Relaxed structures: RuCuAl4

The amount of Pt in RuCuAl4 was varied, by putting it in place of one Cu atom in cells of 48 and 24 atoms. In each cell the atoms and the lattice relaxed.

Pt substituting for Cu in RuCuAl4 (P4/mmm), 12.5% Pt, relaxed in PBE (VASP):
{"group": "I4/mmm", "cell": {"a": 12.178, "c": 10.937}, "sites": [["Al", "16m", 0.1249, 0.1249, 0.1304], ["Al", "16m", 0.1257, 0.1257, 0.375], ["Al", "32o", 0.1248, 0.3752, 0.127], ["Cu", "2b", 0, 0, 0.5], ["Cu", "4c", 0, 0.5, 0], ["Cu", "8h", 0.2495, 0.2495, 0], ["Pt", "2a", 0, 0, 0], ["Ru", "4d", 0, 0.5, 0.25], ["Ru", "4e", 0, 0, 0.2577], ["Ru", "8f", 0.25, 0.25, 0.25]]}

Pt substituting for Cu in RuCuAl4 (P4/mmm), 25% Pt, relaxed in PBE (VASP):
{"group": "I4/mmm", "cell": {"a": 8.622, "c": 10.972}, "sites": [["Al", "16n", 0, 0.2495, 0.1301], ["Al", "16n", 0, 0.2509, 0.3744], ["Cu", "2b", 0, 0, 0.5], ["Cu", "4c", 0, 0.5, 0], ["Pt", "2a", 0, 0, 0], ["Ru", "4d", 0, 0.5, 0.25], ["Ru", "4e", 0, 0, 0.2572]]}
